Relaxed structures: K2CN2

In K2CN2, one K atom in 14 was replaced by Sr or Ba. All runs used one cell of 35 atoms, in which the atoms and the lattice relaxed.

K2CN2 (C2/m), relaxed in r2SCAN:
{"group": "C2/m", "cell": {"a": 5.781, "b": 5.687, "c": 5.743, "beta": 108.5}, "sites": [["C", "2a", 0, 0, 0], ["K", "4i", 0.176, 0.5, 0.2873], ["N", "4i", 0.1603, 0, 0.2025]]}

K2CN2 (C2/m), relaxed in r2SCAN+rVV10:
{"group": "C2/m", "cell": {"a": 5.745, "b": 5.638, "c": 5.694, "beta": 108.25}, "sites": [["C", "2a", 0, 0, 0], ["K", "4i", 0.1756, 0.5, 0.2869], ["N", "4i", 0.1622, 0, 0.2027]]}

Sr substituting for K in K2CN2 (C2/m), 1 in 14, relaxed in r2SCAN:
35
Lattice="3.9026 5.7357 5.4972 2.9067 -8.6 -0.0405 7.7026 -0.01 -5.6199" pbc="T T T"
C 7.727 -0.013 -5.432
N 8.162 -0.008 -4.266
K 11.078 -5.691 -4.129
K 8.167 -2.917 -4.108
K 8.245 -5.697 -1.716
K 5.332 -2.871 -1.663
K 11.148 -2.917 -1.73
K 2.432 -0.01 -1.652
Sr 8.23 -0.005 -1.75
N 8.215 -2.613 -1.287
N 5.545 0.018 -1.266
N 8.211 2.607 -1.276
N 5.297 -5.751 -1.169
N 10.799 -0.021 -1.249
C 11.454 -0.023 -0.192
C 8.69 -2.742 -0.144
C 5.931 -0.001 -0.085
C 8.699 2.729 -0.136
C 5.825 -5.737 -0.048
C 2.923 -2.846 -0.021
N 12.098 -0.022 0.86
N 9.172 -2.88 0.983
N 9.187 2.859 0.988
N 6.347 -5.722 1.073
N 3.45 -2.845 1.099
N 6.347 -0.019 1.078
K 12.009 -2.873 1.431
K 3.437 0.005 1.519
K 6.284 -2.878 1.585
K 9.173 0.001 1.603
K 6.274 2.858 1.555
K 6.308 0.006 3.906
K 3.446 2.871 3.88
N 6.292 2.882 4.358
N 6.374 -2.87 4.503

Sr substituting for K in K2CN2 (C2/m), 1 in 14, relaxed in PBEsol:
35
Lattice="3.8399 5.69 5.4835 2.8783 -8.5326 -0.0523 7.6535 -0.0086 -5.6603" pbc="T T T"
C 7.668 -0.011 -5.483
N 8.088 -0.011 -4.305
K 10.991 -5.645 -4.164
K 8.105 -2.899 -4.133
K 8.18 -5.669 -1.768
K 11.049 -2.885 -1.796
Sr 8.166 -0.005 -1.815
K 5.295 -2.847 -1.704
K 2.41 -0.007 -1.676
N 8.159 -2.586 -1.34
N 5.538 0.013 -1.306
N 10.708 -0.02 -1.308
N 8.149 2.579 -1.33
N 5.269 -5.704 -1.22
C 8.608 -2.715 -0.18
C 11.348 -0.024 -0.234
C 8.615 2.703 -0.175
C 5.768 -5.69 -0.079
C 5.886 -0.002 -0.105
C 2.893 -2.823 -0.033
N 11.978 -0.025 0.833
N 9.065 -2.857 0.963
N 9.082 2.839 0.964
N 6.261 -5.676 1.062
N 3.395 -2.825 1.106
N 6.249 -0.016 1.081
K 11.88 -2.853 1.392
K 3.392 0.004 1.523
K 6.197 2.838 1.539
K 6.207 -2.852 1.564
K 9.066 0.002 1.557
K 6.236 0.012 3.875
K 3.395 2.849 3.856
N 6.224 2.863 4.314
N 6.29 -2.843 4.453

Sr substituting for K in K2CN2 (C2/m), 1 in 14, relaxed in r2SCAN+rVV10:
35
Lattice="3.911 5.6863 5.4625 2.8906 -8.5244 -0.026 7.6325 -0.0102 -5.5228" pbc="T T T"
C 7.68 -0.013 -5.334
N 8.127 -0.006 -4.173
K 10.992 -5.641 -4.038
K 8.107 -2.888 -4.027
K 8.182 -5.628 -1.651
K 11.081 -2.897 -1.65
Sr 8.151 -0.003 -1.655
K 5.289 -2.85 -1.61
K 2.434 -0.014 -1.618
N 8.133 -2.608 -1.224
N 5.418 0.025 -1.227
N 10.717 -0.023 -1.183
N 8.131 2.604 -1.21
N 5.227 -5.704 -1.114
C 8.64 -2.728 -0.094
C 5.865 0.001 -0.068
C 11.394 -0.022 -0.141
C 8.651 2.713 -0.084
C 5.794 -5.687 -0.012
C 2.911 -2.818 -0.007
N 12.056 -0.019 0.9
N 9.154 -2.859 1.019
N 9.169 2.832 1.028
N 6.355 -5.669 1.09
N 3.466 -2.811 1.099
N 6.367 -0.022 1.059
K 11.965 -2.844 1.461
K 3.419 0.009 1.522
K 6.269 -2.854 1.608
K 9.15 -0.004 1.641
K 6.258 2.831 1.567
K 6.298 0.001 3.891
K 3.448 2.847 3.868
N 6.262 2.853 4.35
N 6.366 -2.846 4.493

Ba substituting for K in K2CN2 (C2/m), 1 in 14, relaxed in r2SCAN:
35
Lattice="3.9466 5.755 5.5069 2.9254 -8.6359 -0.0236 7.7243 -0.0082 -5.5854" pbc="T T T"
C 7.792 0.004 -5.476
N 8.273 0 -4.329
K 11.118 -5.705 -4.091
K 8.205 -2.928 -4.06
K 8.253 -5.71 -1.671
K 11.21 -2.93 -1.714
K 5.321 -2.893 -1.628
K 2.447 -0.022 -1.628
Ba 8.246 -0.006 -1.605
N 11.053 -0.021 -1.274
N 8.24 -2.799 -1.211
N 5.294 0.027 -1.171
N 8.221 2.784 -1.211
N 5.3 -5.768 -1.088
C 11.594 -0.01 -0.155
C 8.742 -2.843 -0.074
C 5.839 -0.001 -0.056
C 8.745 2.797 -0.081
C 5.86 -5.76 0.016
C 2.932 -2.861 -0.026
N 6.467 -0.029 1.011
N 12.143 -0.001 0.951
N 9.263 2.821 1.038
N 6.412 -5.749 1.122
N 9.243 -2.89 1.052
N 3.477 -2.844 1.085
K 12.117 -2.888 1.437
K 3.445 0.014 1.512
K 6.329 -2.897 1.6
K 6.322 2.866 1.566
K 9.294 -0.022 1.716
K 6.365 -0.005 3.882
K 3.494 2.903 3.905
N 6.335 2.87 4.369
N 6.417 -2.867 4.475

Ba substituting for K in K2CN2 (C2/m), 1 in 14, relaxed in PBEsol:
35
Lattice="3.8974 5.7113 5.4892 2.9016 -8.5743 -0.0284 7.6698 -0.0085 -5.5969" pbc="T T T"
C 7.725 0 -5.473
N 8.14 -5.722 -4.545
N 8.184 -0.005 -4.31
K 11.039 -5.665 -4.098
K 8.143 -2.913 -4.063
K 8.191 -5.672 -1.697
K 5.283 -2.875 -1.651
K 11.116 -2.909 -1.746
K 2.427 -0.02 -1.642
Ba 8.186 -0.005 -1.635
N 10.939 -0.022 -1.291
N 8.176 -2.763 -1.245
N 5.275 0.024 -1.217
N 8.153 2.751 -1.241
N 5.262 -5.728 -1.124
C 11.486 -0.016 -0.167
C 8.667 -2.815 -0.096
C 5.798 -0.003 -0.086
C 8.668 2.773 -0.101
C 5.812 -5.721 -0.008
C 2.91 -2.841 -0.032
N 9.157 -2.871 1.041
N 6.405 -0.03 0.997
N 9.177 2.803 1.029
N 6.354 -5.711 1.11
N 3.444 -2.826 1.091
K 11.998 -2.871 1.425
K 3.412 0.01 1.518
K 6.271 -2.877 1.587
K 6.26 2.845 1.556
K 9.196 -0.023 1.684
K 6.302 -0.004 3.858
K 3.455 2.88 3.877
N 6.274 2.849 4.333
N 6.357 -2.849 4.45

Ba substituting for K in K2CN2 (C2/m), 1 in 14, relaxed in r2SCAN+rVV10:
35
Lattice="3.9394 5.6982 5.4704 2.9069 -8.5529 -0.0118 7.6559 -0.0074 -5.5103" pbc="T T T"
C 7.724 0.007 -5.42
N 8.234 0.003 -4.286
K 11.024 -5.649 -4.018
K 8.141 -2.897 -3.996
K 11.133 -2.898 -1.653
K 8.19 -5.66 -1.623
K 5.285 -2.866 -1.593
K 2.424 -0.021 -1.602
Ba 8.179 -0.007 -1.56
N 8.16 -2.791 -1.169
N 10.976 -0.019 -1.225
N 8.139 2.775 -1.169
N 5.237 -5.714 -1.053
N 5.227 0.026 -1.128
C 11.532 -0.009 -0.113
C 8.689 2.773 -0.051
C 5.818 -5.704 0.039
C 2.913 -2.832 -0.015
C 8.685 -2.826 -0.042
C 5.793 -0.002 -0.025
N 6.445 -0.029 1.028
N 12.093 -0.004 0.986
N 6.392 -5.691 1.134
N 9.209 -2.865 1.073
N 3.476 -2.814 1.088
N 9.232 2.786 1.056
K 12.052 -2.866 1.46
K 3.422 0.017 1.509
K 6.291 -2.867 1.604
K 6.289 2.836 1.568
K 9.25 -0.027 1.726
K 6.343 -0.006 3.866
K 3.482 2.875 3.89
N 6.363 -2.839 4.444
N 6.292 2.84 4.352

Ba substituting for K in K2CN2 (C2/m), 1 in 14, relaxed in HSE06:
35
Lattice="3.8754 5.828 5.5506 2.9212 -8.7206 -0.0846 7.8343 -0.0061 -5.8107" pbc="T T T"
C 7.842 -0.008 -5.686
N 8.246 -0.008 -4.512
K 11.21 -5.737 -4.329
K 8.266 -2.974 -4.247
K 11.291 -2.955 -1.958
K 8.326 -5.769 -1.859
Ba 8.347 0.005 -1.857
K 5.373 -2.927 -1.777
K 2.481 -0.021 -1.716
N 8.358 -2.761 -1.392
N 11.098 -0.015 -1.434
N 8.346 2.765 -1.371
N 5.498 0.008 -1.341
N 5.395 -5.834 -1.246
C 11.604 -0.01 -0.302
C 8.777 -2.83 -0.227
C 5.916 0.009 -0.177
C 8.78 2.836 -0.211
C 5.871 -5.815 -0.108
C 2.928 -2.887 -0.075
N 12.112 -0.002 0.816
N 9.194 -2.894 0.927
N 9.21 2.904 0.937
N 6.337 -5.795 1.033
N 6.388 0.009 0.959
N 3.393 -2.866 1.068
K 12.056 -2.896 1.311
K 6.3 -2.906 1.521
K 3.447 0.017 1.513
K 6.29 2.919 1.527
K 9.235 0.008 1.599
K 6.325 0.012 3.842
K 3.467 2.942 3.882
N 6.339 2.914 4.332
N 6.386 -2.892 4.439
